Magnetic moments of RbNa2Ni2F7 (I4/mmm)

The starting structure is that of RbK2Mn2F7 (I4/mmm), with Mn replaced by Ni, and K replaced by Na.

Method
VASP relaxed the atoms and the lattice in PBE+U, with PBE PAW potentials (F, Na_pv, Ni_pv, Rb_sv), a 520 eV cutoff, Gaussian smearing of 0.05 eV, U = 6.2 eV on Ni d and 4×4×4 k-points along the computed cell's own vectors. r2SCAN was run once at that geometry, with no U, from the same starting spins. The spins are collinear and spin–orbit coupling is left out, so no moment has an orbital part. An atom's moment is the part within a sphere round it, so the atoms' moments needn't add up to the cell's. In a test, such moments on V to Ni lay typically 0.2 to 0.4 μB from measured ordered moments. In a test, a search of spin orders like the one below ended with antiparallel spins for three in four known antiferromagnets, and with parallel ones for seven in eight ferromagnets.

Computing times, on virtual CPUs of a shared server
Method | k-points | Work | Runs | Total CPU time
PBE+U (VASP) | 4×4×4 | 1 cell of 24 atoms, relaxed | 8 | 4.7 h
r2SCAN (VASP) | 4×4×4 | 1 cell of 24 atoms, fixed geometry | 1 | 2.1 h
A total includes any relaxation, mostly from another method's geometry, and further runs for band edges, spin states, other properties or references, whose cells and meshes can differ.

A machine-learned potential finds that the relaxed structure, once disturbed, distorts and gains about 8 meV per atom or more. The PBE+U formation energy is against the pure elements, each relaxed by the same method but with no U on Ni. It includes the fitted corrections of Wang et al. (2021) that the Materials Project uses: −0.462 eV for each F and −2.541 eV for each Ni. In a test on known compounds, such values lay typically 0.05 eV per atom from measured enthalpies, and over 0.18 in one case of ten. It doesn't show whether the crystal is stable against other compounds.

Results
Property | Method and value
Net spin moment of the 24-atom cell | PBE+U gives 0.00 μB, r2SCAN gives 0.00 μB
Formation energy | PBE+U gives −2.658 eV/atom
Volume | PBE+U gives 13.67 Å³ per atom

In PBE+U the state given has antiparallel spins that cancel, and a gap at the computed k-points. Its spins started with sizes of 3 μB on Ni. The cell was doubled to hold this order. The crystal was first relaxed from a start with parallel spins, and two other patterns of signs were then tried at that geometry. The lower lay 37 meV per atom of Ni below the first state, so it was relaxed in its turn and is the one given. The first had parallel spins, with a net moment of 8.00 μB for this cell. An order that wasn't tried may lie lower. The relaxation kept the symmetry of the atoms and their starting spins. Any distortions of under 0.02 Å were then averaged out.

Structure
The crystal is tetragonal (I4/mmm). Its 24-atom cell in POSCAR format:
RbNa2Ni2F7
1.0
4.0515 4.0515 0
-4.0515 4.0515 0
2.0258 -2.0258 9.9949
F Na Ni Rb
14 4 4 2
Direct
0.75 0.6434 0.7867
0.25 0.6434 0.7867
0.5 0.7036 0.4071
0.5 0.2964 0.5929
0 0 0
0.75 0.3566 0.2133
0.25 0.3566 0.2133
0.25 0.1434 0.7867
0.75 0.1434 0.7867
0 0.2036 0.4071
0 0.7964 0.5929
0.5 0.5 0
0.25 0.8566 0.2133
0.75 0.8566 0.2133
0.5 0.8131 0.6262
0.5 0.1869 0.3738
0 0.3131 0.6262
0 0.6869 0.3738
0.5 0.3947 0.7894
0.5 0.6053 0.2106
0 0.8947 0.7894
0 0.1053 0.2106
0.5 0 0
0 0.5 0

Spin moments in μB, in the same order of atoms:
PBE+U: 0.00 0.00 −0.03 0.03 0.00 0.00 0.00 0.00 0.00 0.03 −0.03 0.00 0.00 0.00 0.00 0.00 0.00 0.00 1.82 −1.82 −1.82 1.82 0.00 0.00
r2SCAN: 0.00 0.00 −0.05 0.05 0.00 0.00 0.00 0.00 0.00 0.05 −0.05 0.00 0.00 0.00 0.00 0.00 0.00 0.00 1.72 −1.72 −1.72 1.72 0.00 0.00